Relaxed structures from a DFT study of P on O's site in Ga2O3 (C2/m)

They can include metastable forms and reference structures, such as a clean host or a free molecule. Learned potentials proposed many of the starting structures, and made any amorphous part.

A periodic cell (Ga32O47P, atomic moments summing to 0.7 μB), relaxed in r2SCAN:
80
Lattice="7.5168 1.5199 -5.6385 -6.1282 7.5993 -0.0024 4.7396 7.5993 5.6432" pbc="T T T"
O 3.433 6.03 -5.308
Ga 5.227 3.07 -4.596
Ga 5.337 6.066 -4.609
O 7.062 3.138 -4.161
O 0.942 7.497 -4.166
Ga 2.128 6.096 -3.986
Ga 1.657 9.117 -3.696
O 4.996 1.516 -3.432
O 4.857 4.594 -3.431
O 5.065 7.576 -3.437
O 2.607 3.07 -2.236
O 2.581 6.111 -2.203
O 8.722 7.584 -2.208
O 2.605 12.132 -2.224
O 2.51 9.123 -2.09
Ga 5.429 4.563 -1.692
Ga -0.648 6.077 -1.724
Ga 5.444 7.585 -1.651
Ga 5.423 10.629 -1.666
Ga -0.701 9.13 -1.648
O 0.329 4.554 -1.424
O 6.447 6.064 -1.382
O 0.305 7.608 -1.376
O 6.435 9.115 -1.388
O 0.305 10.651 -1.381
O 6.418 12.153 -1.383
Ga 2.195 1.592 -1.133
Ga 2.23 4.584 -1.054
Ga 8.347 6.055 -1.086
Ga 8.338 9.104 -1.061
Ga 2.211 7.592 -0.985
Ga 2.21 10.661 -0.998
O 4.119 4.576 -0.363
O -1.942 6.027 -0.386
O 4.084 13.667 -0.368
O 4.116 7.604 -0.343
O 10.216 9.112 -0.344
O -1.982 9.153 -0.345
O 4.109 10.642 -0.348
O 2.056 3.136 0.343
O 2.058 6.087 0.345
O 8.146 7.6 0.322
O 8.139 10.62 0.349
O 2.037 12.161 0.325
O 2.057 9.129 0.397
P -4.264 7.635 0.469
Ga 3.941 6.079 1.044
Ga -2.009 7.565 1.046
Ga -2.191 10.646 1.024
Ga 3.933 12.165 1.033
Ga 3.844 15.163 1.032
Ga 3.926 9.124 1.066
O -0.27 4.539 1.369
O 5.84 6.077 1.37
O -0.184 7.595 1.382
O 5.827 9.13 1.367
O -0.279 10.639 1.377
O 5.835 12.183 1.377
Ga 0.731 3.015 1.641
Ga 6.818 7.606 1.633
Ga 0.713 12.161 1.631
Ga 0.746 6.036 1.662
Ga 0.745 9.146 1.695
Ga 6.804 10.657 1.652
O 3.578 4.56 2.196
O 3.56 7.59 2.199
O -2.499 9.108 2.183
O 3.54 10.663 2.183
O 3.467 13.644 2.196
O 1.192 12.114 3.402
O 1.246 15.205 3.366
O 1.196 9.119 3.461
Ga 4.028 7.604 3.977
Ga 3.996 10.675 3.959
Ga -2.091 12.159 3.969
O 4.986 9.16 4.165
O -1.084 13.679 4.235
Ga 0.906 13.618 4.494
Ga 0.797 10.629 4.604
O 2.69 10.644 5.286

A periodic cell (Ga32O47P, charge +2, atomic moments summing to 0.6 μB), relaxed in r2SCAN:
80
Lattice="7.5168 1.5199 -5.6385 -6.1282 7.5993 -0.0024 4.7396 7.5993 5.6432" pbc="T T T"
O 3.504 5.962 -5.322
Ga 5.267 3.108 -4.696
Ga 5.375 6.051 -4.628
O 1.728 7.939 -4.355
O 7.113 3.084 -4.265
Ga 8.235 4.5 -3.98
Ga 2.284 6.106 -3.962
O 4.886 4.554 -3.46
O 5.222 1.441 -3.439
O 4.988 7.535 -3.424
Ga 1.059 9.272 -3.088
O 2.658 3.055 -2.23
O 2.564 6.144 -2.173
O 8.682 7.574 -2.192
O 2.543 12.101 -2.193
O 2.578 9.174 -2.078
Ga 5.402 4.494 -1.705
Ga -0.599 6.104 -1.681
Ga 5.432 7.545 -1.63
Ga 5.439 10.627 -1.631
O 0.337 7.716 -1.53
Ga -1.001 9.04 -1.546
O 0.233 10.485 -1.506
O 0.35 4.565 -1.41
O 6.402 6.004 -1.375
O 6.414 9.085 -1.407
O 6.431 12.158 -1.399
Ga 2.088 1.62 -1.111
Ga 8.295 6.036 -1.09
Ga 8.295 9.106 -1.074
Ga 2.241 4.588 -1.047
Ga 2.266 7.632 -0.948
Ga 2.27 10.664 -0.917
O 4.103 4.529 -0.36
O -1.927 6.089 -0.369
O 4.093 13.702 -0.363
O 4.126 7.61 -0.313
O 10.206 9.069 -0.341
O 4.147 10.68 -0.301
O -2.224 9.006 -0.247
O 2.014 3.058 0.324
O 2.046 6.098 0.339
O 8.077 7.593 0.343
O 8.165 10.583 0.349
O 2.057 9.154 0.417
O 2.046 12.178 0.352
P -4.564 7.347 0.594
Ga 3.747 15.167 0.913
Ga 3.992 12.195 1.046
Ga 3.926 6.079 1.058
Ga 3.938 9.146 1.097
Ga -2.249 10.634 1.082
Ga -2.085 7.545 1.175
O -0.214 7.587 1.317
O -0.31 10.632 1.298
O -0.261 4.526 1.379
O 5.816 6.085 1.389
O 5.83 9.17 1.398
O 5.905 12.259 1.381
Ga 0.675 12.157 1.625
Ga 0.74 6.04 1.668
Ga 6.766 7.622 1.684
Ga 0.704 9.139 1.686
Ga 6.833 10.693 1.654
O 3.503 4.55 2.188
O 3.529 7.607 2.195
O -2.504 9.103 2.231
O 3.574 10.708 2.191
O 3.704 13.756 2.168
O 1.18 9.113 3.447
O 1.22 12.138 3.377
O 1.257 15.28 3.421
Ga -2.099 12.142 3.943
Ga 4.002 7.572 3.957
Ga 4.024 10.688 3.951
O 4.975 9.132 4.186
O -1.114 13.656 4.159
Ga 0.907 13.621 4.503
Ga 0.809 10.639 4.566
O 2.714 10.636 5.249

A periodic cell (Ga32O47P, charge +5), relaxed in r2SCAN:
80
Lattice="7.5168 1.5199 -5.6385 -6.1282 7.5993 -0.0024 4.7396 7.5993 5.6432" pbc="T T T"
O 3.486 6.1 -5.359
Ga 5.361 6.114 -4.596
Ga 5.309 3.201 -4.489
O 7.201 3.121 -4.259
O 1.098 7.539 -4.274
Ga 8.315 4.548 -3.95
Ga 2.234 6.123 -3.953
O 4.886 7.634 -3.51
O 5.289 1.519 -3.447
O 4.895 4.662 -3.388
Ga 1.302 9.128 -3.357
O 2.707 3.092 -2.242
O 2.612 6.122 -2.166
O 8.784 7.766 -2.155
O 2.644 12.157 -2.18
O 2.593 9.137 -2.115
Ga 5.331 7.55 -1.735
Ga 5.32 10.738 -1.702
Ga 5.499 4.589 -1.64
Ga -0.585 6.051 -1.64
Ga -0.772 9.106 -1.536
O 6.239 9.144 -1.505
O 6.499 6.141 -1.402
O 0.346 7.639 -1.44
O 0.321 10.602 -1.442
O 6.486 12.16 -1.41
O 0.353 4.496 -1.345
Ga 2.317 1.656 -1.143
Ga 2.267 4.604 -1.041
Ga 8.39 6.033 -1.019
Ga 2.251 10.656 -0.959
Ga 2.251 7.604 -0.949
Ga 7.874 9.095 -0.789
O 10.839 9.086 -0.433
O 4.136 13.736 -0.358
O 4.162 4.545 -0.325
O -1.981 6.127 -0.343
O 4.135 7.58 -0.342
O -2.104 9.01 -0.284
O 4.135 10.673 -0.295
O 2.071 3.029 0.318
O 2.078 6.07 0.376
O 8.229 7.66 0.419
O 2.092 9.133 0.418
O 8.232 10.581 0.378
O 2.091 12.165 0.352
Ga 4.027 6.052 1.005
Ga 4.038 9.124 1
Ga -2.215 10.685 1.102
Ga 3.99 12.115 1.118
Ga 3.937 15.042 1.118
Ga -2.048 7.618 1.15
O 5.96 9.132 1.318
O -0.265 4.537 1.433
O 5.914 6.056 1.401
O -0.206 7.587 1.382
O -0.296 10.602 1.366
O 5.907 12.23 1.364
Ga 0.729 6.035 1.644
Ga 0.731 12.11 1.607
Ga 0.728 9.132 1.658
Ga 6.829 10.704 1.682
Ga 6.831 7.581 1.751
O 3.749 7.59 2.126
O -2.623 9.13 2.163
O 3.675 10.569 2.243
O 3.602 4.613 2.258
O 3.531 13.604 2.268
O 1.273 12.024 3.363
Ga 2.623 7.586 3.466
O 1.279 8.942 3.485
O 1.283 15.213 3.507
Ga 4.085 10.579 4.009
Ga -2.007 12.211 4.012
O 5.128 8.945 4.245
O -0.948 13.824 4.256
Ga 1.057 13.532 4.418
Ga 0.856 10.627 4.626
P 4.959 7.573 5.154
O 2.736 10.589 5.295

A periodic cell (Ga32O47P, charge +4, atomic moments summing to 0.7 μB), relaxed in r2SCAN:
80
Lattice="7.5168 1.5199 -5.6385 -6.1282 7.5993 -0.0024 4.7396 7.5993 5.6432" pbc="T T T"
O 3.457 6.196 -5.308
Ga 5.247 3.062 -4.656
Ga 5.338 6.003 -4.717
O 7.15 3.095 -4.285
O 1.014 7.577 -4.253
Ga 8.201 4.583 -3.985
Ga 2.096 6.095 -4.021
Ga 1.791 9.137 -3.855
P 4.213 9.105 -3.88
O 4.91 1.524 -3.524
O 4.883 4.616 -3.489
O 4.733 10.439 -3.256
O 4.737 7.776 -3.241
O 2.626 3.139 -2.275
O 2.419 6.17 -2.207
O 8.755 7.567 -2.161
O 2.574 12.142 -2.228
O 2.456 9.104 -2.137
Ga -0.604 5.958 -1.861
Ga -0.704 9.249 -1.828
Ga 5.394 4.611 -1.731
Ga 5.482 7.623 -1.455
Ga 5.467 10.642 -1.486
O 0.32 4.487 -1.372
O 6.426 6.093 -1.425
O 0.279 10.703 -1.416
O 6.427 12.168 -1.442
O 6.467 9.134 -1.339
Ga 2.189 1.681 -1.22
O 0.039 7.615 -1.216
Ga 2.21 4.627 -1.088
Ga 8.328 6.049 -1.052
Ga 8.37 9.098 -1.05
Ga 2.18 10.672 -1.015
Ga 2.169 7.605 -0.95
O -2.002 5.954 -0.494
O -2.048 9.219 -0.46
O 4.079 4.613 -0.393
O 10.228 9.114 -0.358
O 4.076 13.648 -0.372
O 4.068 7.612 -0.296
O 4.067 10.611 -0.315
Ga -1.433 7.582 0.195
O 2.023 6.078 0.346
O 8.141 10.667 0.312
O 2.004 12.133 0.322
O 2.054 2.966 0.351
O 8.131 7.587 0.354
O 2.009 9.118 0.354
Ga -2.211 10.743 0.935
Ga 3.905 12.142 1.018
Ga 3.872 15.174 0.954
Ga 3.927 6.101 1.07
Ga 3.923 9.112 1.092
O 5.823 12.188 1.333
O -0.331 4.604 1.388
O 5.832 6.085 1.412
O 5.843 9.112 1.447
O -0.373 10.564 1.362
O -0.227 7.581 1.537
Ga 6.811 10.668 1.611
Ga 0.636 12.114 1.577
Ga 0.792 6.038 1.734
Ga 6.854 7.594 1.709
Ga 0.768 9.143 1.716
O 3.485 13.67 2.129
O 3.537 4.546 2.176
O 3.532 7.593 2.227
O 3.553 10.637 2.203
O 1.185 12.052 3.336
O 1.241 9.094 3.45
O 1.153 15.196 3.564
Ga 4.043 7.572 3.979
Ga 4.031 10.581 3.958
Ga -2.13 12.158 3.954
O 5.058 9.085 4.319
O -1.083 13.655 4.3
Ga 0.808 13.515 4.399
Ga 0.809 10.59 4.543
O 2.687 10.63 5.249

A periodic cell (Ga32O47P, charge +7), relaxed in r2SCAN:
80
Lattice="7.5168 1.5199 -5.6385 -6.1282 7.5993 -0.0024 4.7396 7.5993 5.6432" pbc="T T T"
Ga 5.171 3.017 -4.78
Ga 5.274 6.16 -4.822
O 1.111 7.599 -4.46
O 7.603 3.045 -4.123
Ga 2.153 6.15 -4.076
O 4.922 7.607 -3.557
P 3.061 10.827 -3.55
O 5.221 4.481 -3.459
O 5.252 1.566 -3.416
Ga 7.128 4.796 -3.324
Ga 1.072 8.947 -3.286
O 2.759 9.484 -2.569
O 2.687 11.952 -2.463
O 2.668 6.178 -2.285
O 2.646 3.09 -2.192
O 8.696 7.5 -2.195
Ga -0.64 6.125 -1.76
Ga 5.425 7.516 -1.771
Ga 5.266 4.444 -1.553
O 6.502 5.888 -1.646
O 0.472 7.737 -1.626
O 6.453 9.024 -1.511
Ga -0.82 9.116 -1.501
O 0.352 10.594 -1.475
Ga 5.5 10.567 -1.498
O 6.448 12.111 -1.486
O 0.328 4.594 -1.436
Ga 2.164 1.591 -1.178
Ga 2.19 4.69 -1.213
Ga 8.336 9.08 -1.11
Ga 8.331 6.168 -0.888
Ga 2.299 7.477 -0.892
Ga 2.226 10.625 -0.837
O -2.054 6.187 -0.476
O 4.159 7.564 -0.406
O 10.226 9.113 -0.358
O 4.081 13.615 -0.395
O 3.964 4.436 -0.325
O -2.13 8.988 -0.254
O 4.099 10.627 -0.322
O 8.192 13.694 0.225
O 2.086 6.009 0.323
O 2.093 9.059 0.264
O 8.112 10.625 0.326
O 2.028 12.172 0.261
O 8.165 7.632 0.369
O 2.044 2.474 0.729
Ga 3.931 15.119 0.919
Ga -1.943 7.492 1.038
Ga 3.955 6.062 1.118
Ga 3.992 9.104 1.085
Ga -2.164 10.645 1.092
Ga 3.979 12.154 1.085
O -0.341 4.64 1.175
O 5.872 6.053 1.23
O -0.128 7.567 1.25
O -0.27 10.541 1.241
O 5.865 9.132 1.38
O 5.881 12.216 1.366
Ga 0.674 12.108 1.582
Ga 0.798 5.995 1.665
Ga 6.803 7.592 1.659
Ga 0.814 9.09 1.671
Ga 6.803 10.673 1.656
O 3.586 4.521 2.201
O 3.574 7.588 2.197
O 3.571 10.632 2.191
O 3.539 13.709 2.157
O -2.781 9.038 2.315
O 1.254 12.053 3.304
O 1.232 9.069 3.424
O 1.147 15.218 3.47
Ga 4.078 7.588 3.98
Ga 4.052 10.649 3.964
Ga -2.068 12.135 3.976
O -1.037 13.656 4.177
O 5.046 9.127 4.329
Ga 0.852 13.54 4.337
Ga 0.812 10.595 4.509
O 2.707 10.614 5.27

A periodic cell (Ga32O47P, charge +6, atomic moments summing to 0.6 μB), relaxed in r2SCAN:
80
Lattice="7.5168 1.5199 -5.6385 -6.1282 7.5993 -0.0024 4.7396 7.5993 5.6432" pbc="T T T"
O 3.462 6.094 -5.404
Ga 5.208 3.017 -4.767
Ga 5.29 6.16 -4.797
O 1.085 7.56 -4.451
O 7.526 2.996 -4.18
Ga 2.161 6.138 -4.073
P 3.094 10.649 -3.718
O 5.253 4.487 -3.462
O 4.925 7.602 -3.536
O 5.248 1.544 -3.416
Ga 7.204 4.738 -3.359
Ga 1.083 8.922 -3.29
O 2.718 11.821 -2.555
O 2.693 9.387 -2.447
O 2.664 6.175 -2.284
O 2.634 3.098 -2.188
O 8.694 7.51 -2.201
Ga -0.654 6.127 -1.759
Ga 5.439 7.514 -1.763
O 6.524 5.888 -1.653
Ga 5.285 4.456 -1.567
O 0.444 7.718 -1.608
O 6.449 9.026 -1.467
Ga -0.824 9.118 -1.511
O 0.327 10.595 -1.453
Ga 5.505 10.582 -1.516
O 0.322 4.605 -1.426
O 6.449 12.13 -1.437
Ga 2.192 4.694 -1.197
Ga 2.161 1.615 -1.122
Ga 8.335 9.089 -1.112
Ga 8.321 6.172 -0.891
Ga 2.306 7.512 -0.915
Ga 2.251 10.609 -0.907
O -2.059 6.184 -0.468
O 4.171 7.557 -0.396
O 10.226 9.108 -0.363
O 4.073 13.614 -0.409
O 3.978 4.472 -0.333
O -2.127 9.006 -0.259
O 4.119 10.626 -0.311
O 2.028 12.158 0.229
O 2.078 6.038 0.322
O 2.088 9.069 0.281
O 8.131 10.625 0.338
O 8.158 7.632 0.377
O 2.039 2.594 0.669
Ga 3.92 15.113 0.923
Ga -2.007 7.521 1.044
Ga 3.961 6.086 1.109
Ga 3.989 9.119 1.093
Ga -2.191 10.682 1.09
Ga 3.986 12.146 1.071
O -0.334 4.632 1.182
O 5.885 6.06 1.246
O -0.171 7.569 1.274
O -0.293 10.561 1.27
O 5.866 9.134 1.393
O 5.881 12.21 1.378
Ga 0.781 9.096 1.65
Ga 0.69 12.106 1.565
Ga 0.779 6.008 1.653
Ga 6.807 7.598 1.685
Ga 6.815 10.67 1.66
O 3.599 4.562 2.209
O 3.589 7.602 2.205
O 3.564 10.645 2.196
O 3.516 13.689 2.155
O -2.704 9.057 2.311
O 1.241 12.066 3.305
O 1.214 9.074 3.412
O 1.142 15.237 3.494
Ga 4.081 7.599 3.988
Ga 4.055 10.662 3.965
Ga -2.06 12.148 3.977
O -1.036 13.67 4.211
O 5.041 9.139 4.312
Ga 0.854 13.553 4.356
Ga 0.822 10.598 4.509
O 2.709 10.621 5.263

A periodic cell (Ga32O47P, charge -1), relaxed in r2SCAN:
80
Lattice="7.5168 1.5199 -5.6385 -6.1282 7.5993 -0.0024 4.7396 7.5993 5.6432" pbc="T T T"
O 3.417 6.114 -5.311
Ga 5.315 3.067 -4.58
Ga 5.308 6.072 -4.611
O 1.09 7.586 -4.286
O 7.213 3.037 -4.225
Ga 8.224 4.561 -3.982
Ga 2.075 6.045 -4.016
Ga 2.086 9.109 -3.991
O 4.964 1.506 -3.46
O 4.894 7.569 -3.465
O 4.987 4.583 -3.419
O 8.861 7.481 -2.276
O 2.592 3.034 -2.244
O 2.543 6.067 -2.238
O 2.546 9.1 -2.214
O 2.561 12.145 -2.208
Ga 5.433 4.514 -1.658
Ga 5.365 7.513 -1.686
Ga -0.725 9.09 -1.684
Ga 5.362 10.753 -1.703
Ga -0.691 6.053 -1.647
O 6.431 12.257 -1.452
O 0.309 4.539 -1.387
O 6.426 6.012 -1.398
O 0.279 7.586 -1.356
O 0.283 10.591 -1.37
Ga 8.633 9.128 -1.331
Ga 2.211 1.525 -1.092
Ga 2.208 4.538 -1.088
Ga 2.18 7.579 -1.063
Ga 2.182 10.628 -1.051
Ga 8.323 6.062 -1.016
P 6.522 9.138 -0.829
O 4.08 4.551 -0.375
O -2.038 9.108 -0.363
O 10.263 9.12 -0.383
O 4.012 10.676 -0.353
O 4.116 13.651 -0.36
O -2.02 6.097 -0.344
O 4.006 7.537 -0.343
O 2.024 3.048 0.328
O 1.994 6.052 0.32
O -4.098 7.6 0.341
O 2.01 9.105 0.339
O 8.252 10.843 0.439
O 2 12.147 0.357
O 8.239 7.396 0.457
Ga 3.877 6.085 1.034
Ga -2.222 10.654 1.009
Ga 3.908 12.142 1.033
Ga -2.227 7.602 1.067
Ga 3.884 9.115 1.054
Ga 3.921 15.153 1.066
O 5.824 12.122 1.341
O -0.303 4.556 1.369
O 5.785 6.097 1.378
O -0.306 7.609 1.444
O -0.319 10.662 1.364
Ga 0.694 6.063 1.642
Ga 6.814 7.618 1.616
Ga 0.687 9.156 1.643
Ga 6.817 10.584 1.593
Ga 0.681 12.19 1.667
O 5.692 9.096 1.783
O 3.544 4.567 2.171
O 3.47 7.591 2.222
O -2.638 9.164 2.158
O 3.52 10.648 2.201
O 3.627 13.633 2.228
O 1.35 9.25 3.356
O 1.197 12.187 3.427
O 1.198 15.195 3.418
Ga 4.115 7.635 3.94
Ga -2.115 12.222 3.941
Ga 4.031 10.641 3.955
O -1.073 13.707 4.238
O 5.025 9.149 4.381
Ga 0.812 10.668 4.608
Ga 0.835 13.695 4.582
O 2.734 10.688 5.285

A periodic cell (Ga32O47P, charge +1), relaxed in r2SCAN:
80
Lattice="7.5168 1.5199 -5.6385 -6.1282 7.5993 -0.0024 4.7396 7.5993 5.6432" pbc="T T T"
O 3.422 6.077 -5.314
Ga 5.361 3.061 -4.574
Ga 5.304 6.061 -4.615
O 7.251 3.046 -4.281
O 1.114 7.595 -4.247
Ga 8.224 4.576 -3.969
Ga 2.106 6.073 -3.991
Ga 2.105 9.12 -3.962
O 4.967 1.506 -3.455
O 4.854 7.563 -3.458
O 4.937 4.56 -3.432
O 2.574 3.015 -2.22
O 2.549 6.068 -2.207
O 8.812 7.547 -2.222
O 2.534 9.11 -2.182
O 2.576 12.154 -2.201
Ga 5.4 4.507 -1.664
Ga 5.263 7.422 -1.69
Ga -0.739 9.091 -1.675
Ga 5.264 10.814 -1.694
Ga -0.711 6.054 -1.646
O 0.302 4.553 -1.378
O 6.412 6.002 -1.4
O 0.263 10.601 -1.388
O 6.424 12.235 -1.444
O 0.243 7.584 -1.304
Ga 8.624 9.126 -1.151
Ga 2.133 7.579 -1.052
Ga 2.214 1.525 -1.019
Ga 2.187 4.558 -1.042
Ga 8.331 6.063 -1.027
Ga 2.137 10.649 -1.048
P 6.4 9.116 -0.833
O 4.065 4.56 -0.361
O -2.042 6.094 -0.342
O 3.969 7.552 -0.326
O -2.045 9.11 -0.343
O 10.324 9.122 -0.349
O 3.974 10.671 -0.331
O 4.122 13.652 -0.341
O 2.018 3.053 0.333
O -4.109 7.6 0.336
O 1.983 6.077 0.365
O 8.264 7.483 0.4
O 1.939 9.108 0.358
O 8.27 10.745 0.379
O 2.001 12.157 0.366
O 6.037 9.118 0.877
Ga 3.884 6.087 1.05
Ga 3.765 9.121 1.004
Ga -2.233 10.663 1.027
Ga 3.915 12.151 1.048
Ga -2.248 7.594 1.058
Ga 3.973 15.158 1.07
O 5.854 12.143 1.344
O -0.319 4.561 1.394
O 5.814 6.095 1.364
O -0.34 10.647 1.372
O -0.378 7.591 1.598
Ga 0.679 6.066 1.68
Ga 6.939 7.508 1.659
Ga 0.636 9.132 1.682
Ga 6.959 10.725 1.66
Ga 0.667 12.157 1.662
O 3.541 4.584 2.192
O 3.634 7.644 2.198
O -2.661 9.152 2.175
O 3.659 10.603 2.186
O 3.593 13.646 2.226
O 1.291 9.182 3.399
O 1.21 12.175 3.417
O 1.165 15.226 3.42
Ga 4.129 7.625 3.966
Ga 4.046 10.643 3.978
Ga -2.107 12.218 3.961
O 5.091 9.149 4.195
O -1.062 13.694 4.254
Ga 0.82 10.663 4.585
Ga 0.828 13.674 4.594
O 2.741 10.663 5.285

A periodic cell (Ga32O47P, charge +3), relaxed in r2SCAN:
80
Lattice="7.5168 1.5199 -5.6385 -6.1282 7.5993 -0.0024 4.7396 7.5993 5.6432" pbc="T T T"
O 3.42 6.047 -5.333
Ga 5.346 6.094 -4.601
Ga 5.414 3.072 -4.539
O 7.289 3.05 -4.237
O 1.13 7.622 -4.195
Ga 2.123 6.095 -3.992
Ga 2.155 9.128 -3.95
O 4.951 1.522 -3.465
O 4.828 7.589 -3.485
O 4.971 4.602 -3.444
O 2.622 3.034 -2.22
O 2.596 6.102 -2.21
O 9.061 7.45 -2.192
O 2.754 12.081 -2.188
O 2.659 9.242 -2.15
Ga 4.313 10.869 -1.973
Ga 5.411 4.654 -1.69
Ga 5.27 7.654 -1.726
Ga -0.728 9.131 -1.706
Ga -0.681 6.103 -1.646
O 0.348 4.618 -1.37
O 6.437 6.184 -1.441
O 0.217 10.686 -1.417
O 0.289 7.64 -1.34
O 6.182 10.906 -1.304
Ga 2.249 1.515 -1.057
Ga 2.225 4.58 -1.059
Ga 8.661 9.086 -1.104
Ga 2.169 7.582 -1.043
Ga 8.273 6.031 -0.913
P 6.454 9.427 -0.884
Ga 1.946 10.588 -0.793
O 4.11 4.593 -0.378
O -2.042 6.069 -0.376
O -2.023 9.074 -0.394
O -1.903 3.097 -0.325
O 4.009 7.612 -0.333
O 10.366 9.123 -0.329
O 4.095 13.567 -0.291
O 3.853 10.609 -0.22
O 2.048 3.077 0.299
O -4.132 7.555 0.277
O 2.039 6.094 0.369
O 8.282 7.525 0.371
O 1.882 9.051 0.424
O 8.335 10.785 0.398
O 1.916 12.163 0.392
O 6.098 9.226 0.793
Ga -2.198 10.631 0.922
Ga 3.945 6.108 0.98
Ga -2.222 7.537 0.966
Ga 3.741 9.112 1.067
Ga 3.957 12.133 1.108
Ga 3.992 15.169 1.123
O 5.837 6.128 1.316
O 5.879 12.166 1.33
O -0.352 10.594 1.394
O -0.261 4.56 1.472
Ga 0.756 3.049 1.645
Ga 6.925 7.574 1.614
Ga 0.767 6.047 1.702
O -0.361 7.513 1.658
Ga 7.001 10.767 1.666
Ga 0.568 12.152 1.698
Ga 0.586 9.08 1.779
O -2.704 9.095 1.988
O 3.623 4.527 2.116
O 3.679 7.627 2.216
O 3.638 10.618 2.237
O 3.567 13.65 2.235
O 1.381 9.163 3.429
O 1.098 15.19 3.39
O 1.057 12.095 3.451
Ga -2.662 12.625 3.811
Ga 4.192 7.696 3.988
Ga 4.123 10.703 3.995
O 5.136 9.203 4.21
O -1.192 13.643 4.236
Ga 1.019 10.619 4.645
Ga 0.734 13.636 4.589

A periodic cell (Ga32O47P, atomic moments summing to 0.6 μB), relaxed in r2SCAN:
80
Lattice="7.5168 1.5199 -5.6385 -6.1282 7.5993 -0.0024 4.7396 7.5993 5.6432" pbc="T T T"
O 3.414 6.064 -5.322
Ga 5.347 3.062 -4.57
Ga 5.306 6.056 -4.629
O 7.247 3.049 -4.255
O 1.116 7.592 -4.24
Ga 8.241 4.573 -3.968
Ga 2.113 6.066 -3.986
Ga 2.111 9.119 -3.967
O 4.815 7.543 -3.5
O 4.972 1.511 -3.447
O 4.944 4.563 -3.429
O 2.597 3.039 -2.223
O 2.569 6.078 -2.202
O 8.857 7.528 -2.226
O 2.549 9.113 -2.184
O 2.582 12.151 -2.192
Ga 5.41 4.492 -1.663
Ga 5.243 7.401 -1.722
Ga -0.726 9.085 -1.674
Ga 5.24 10.83 -1.728
Ga -0.701 6.058 -1.649
O 0.299 4.552 -1.376
O 6.41 5.991 -1.4
O 0.277 10.591 -1.374
O 6.405 12.246 -1.438
O 0.267 7.583 -1.327
P 6.454 9.118 -1.231
Ga 2.218 1.531 -1.054
Ga 2.195 4.555 -1.057
Ga 8.619 9.121 -1.123
Ga 8.323 6.073 -1.021
Ga 2.158 7.59 -1.032
Ga 2.159 10.638 -1.024
O 4.078 4.556 -0.358
O -2.039 9.111 -0.355
O -2.033 6.086 -0.349
O 3.996 7.536 -0.324
O 10.33 9.123 -0.336
O 3.999 10.691 -0.327
O 4.115 13.666 -0.331
O 2.019 3.063 0.323
O -4.11 7.601 0.324
O 1.99 6.066 0.359
O 8.245 7.524 0.395
O 2.002 9.108 0.364
O 8.245 10.706 0.383
O 1.997 12.169 0.366
Ga 3.898 9.121 1.034
Ga -2.221 10.661 1.011
Ga 3.889 6.086 1.057
Ga -2.248 7.595 1.057
Ga 3.916 12.157 1.056
Ga 3.961 15.166 1.078
O 5.854 9.117 1.325
O -0.313 4.563 1.405
O 5.812 6.092 1.378
O -0.322 10.635 1.377
O 5.846 12.15 1.365
O -0.343 7.6 1.49
Ga 6.866 7.583 1.641
Ga 6.873 10.649 1.643
Ga 0.693 6.071 1.69
Ga 0.688 9.13 1.681
Ga 0.67 12.165 1.673
O -2.707 9.169 2.133
O 3.55 4.57 2.19
O 3.566 7.618 2.217
O 3.588 10.634 2.197
O 3.586 13.658 2.228
O 1.33 9.192 3.404
O 1.202 12.162 3.428
O 1.183 15.207 3.421
Ga 4.128 7.631 3.96
Ga 4.027 10.647 3.969
Ga -2.119 12.232 3.964
O 5.072 9.158 4.236
O -1.064 13.699 4.257
Ga 0.798 10.642 4.597
Ga 0.834 13.676 4.582
O 2.733 10.655 5.295

A periodic cell (Ga32O47P, charge +2, atomic moments summing to 0.8 μB), relaxed in r2SCAN:
80
Lattice="7.5168 1.5199 -5.6385 -6.1282 7.5993 -0.0024 4.7396 7.5993 5.6432" pbc="T T T"
O 3.429 6.06 -5.309
Ga 5.377 3.045 -4.59
Ga 5.301 6.051 -4.612
O 7.263 3.042 -4.295
O 1.121 7.594 -4.236
Ga 8.24 4.566 -3.964
Ga 2.117 6.078 -3.983
Ga 2.116 9.118 -3.959
O 4.95 1.504 -3.474
O 4.896 4.528 -3.454
O 4.879 7.562 -3.438
O 2.613 3.033 -2.206
O 2.58 6.079 -2.202
O 8.729 7.561 -2.223
O 2.544 9.112 -2.18
O 2.607 12.138 -2.2
Ga 5.372 4.474 -1.679
Ga -0.724 6.055 -1.662
Ga 5.283 7.372 -1.682
Ga -0.75 9.078 -1.691
Ga 5.256 10.859 -1.683
O 0.305 4.564 -1.39
O 6.415 5.959 -1.419
O 0.259 10.586 -1.411
O 6.418 12.258 -1.427
O 0.238 7.578 -1.312
Ga 8.681 9.11 -1.157
Ga 2.133 7.588 -1.058
Ga 2.234 1.537 -1.005
Ga 2.195 4.574 -1.033
Ga 8.324 6.042 -1.044
Ga 2.13 10.639 -1.049
P 6.328 9.135 -0.74
O 10.368 9.124 -0.36
O 4.071 4.577 -0.349
O -2.036 6.079 -0.334
O 3.998 7.587 -0.32
O -2.033 9.111 -0.332
O 3.982 10.659 -0.314
O 4.106 13.678 -0.344
O 2.03 3.059 0.339
O -4.099 7.599 0.339
O 8.241 7.571 0.335
O 8.218 10.645 0.321
O 1.994 6.095 0.361
O 1.918 9.107 0.354
O 2.004 12.164 0.357
O 6.03 9.12 0.917
Ga 3.719 9.128 1.037
Ga -2.233 10.673 1.036
Ga 3.895 6.091 1.057
Ga -2.249 7.591 1.063
Ga 3.906 12.159 1.058
Ga 3.991 15.168 1.057
O -0.321 4.538 1.384
O 5.834 6.111 1.361
O -0.344 10.662 1.368
O 5.851 12.149 1.356
Ga 0.662 6.06 1.647
O -0.391 7.578 1.589
Ga 6.976 7.501 1.678
Ga 0.597 9.126 1.656
Ga 6.966 10.744 1.687
Ga 0.675 12.161 1.662
O 3.536 4.597 2.204
O 3.62 7.64 2.213
O -2.635 9.148 2.192
O 3.623 10.617 2.199
O 3.551 13.673 2.209
O 1.193 9.14 3.404
O 1.22 12.168 3.415
O 1.195 15.229 3.434
Ga 4.19 7.636 3.961
Ga 4.048 10.651 3.986
Ga -2.105 12.244 3.967
O 5.127 9.172 4.148
O -1.034 13.696 4.259
Ga 0.81 10.663 4.569
Ga 0.848 13.666 4.6
O 2.719 10.62 5.277
